Trigonal RhIrCu2 from first principles

This crystal was derived from RhCoCu2 (P3m1; itself made from Co by substitution) by replacing Co by Ir.

VASP relaxed the cell in PBE, with PBE PAW potentials (Cu, Rh_pv, Ir), a 500 eV cutoff, Gaussian smearing of 0.1 eV. A copy was also relaxed with the machine-learned potential MACE-MPA-0.

Computing times, on virtual CPUs of a shared server
Method | k-points | One run
PBE (VASP) | 15×15×4 | not given
r2SCAN (GPAW) | 15×15×4 | 5.4 min on 4 CPUs
MACE-MPA-0 | n/a | under 1 s on 1 CPU
One run is the wall time to compute the 4-atom cell from scratch, at fixed geometry with those k-points, plus any analysis of its bands, orbitals and charges, which differs between methods.

The density of states is a broadened average over interpolated bands, and can be 20% or more from the value at the Fermi level itself. The Fermi velocity is from interpolated bands, which at times puts it 10 to 20% too low.

{"space_group": "P3m1 (No. 156)", "abc_angstrom": [2.683, 2.683, 8.599], "angles": [90, 90, 120], "sites": [["Ir", "1a", 0, 0, 0.9971], ["Cu", "1a", 0, 0, 0.5062], ["Cu", "1c", 0.6667, 0.3333, 0.7429], ["Rh", "1b", 0.3333, 0.6667, 0.2537]]}

At 0 K, MACE-MPA-0 finds no imaginary vibration in a supercell of 64 atoms.

Volume per atom (Å³): PBE gives 13.40, MACE-MPA-0 gives 13.37
Bulk modulus (GPa): MACE-MPA-0 gives 212
Density of states at E_F (states/eV per atom): PBE gives 0.98
Mean Fermi velocity (10⁵ m/s): PBE gives 3.6

It has no band gap in PBE, and the states at the Fermi level are mainly Rh d and Ir d.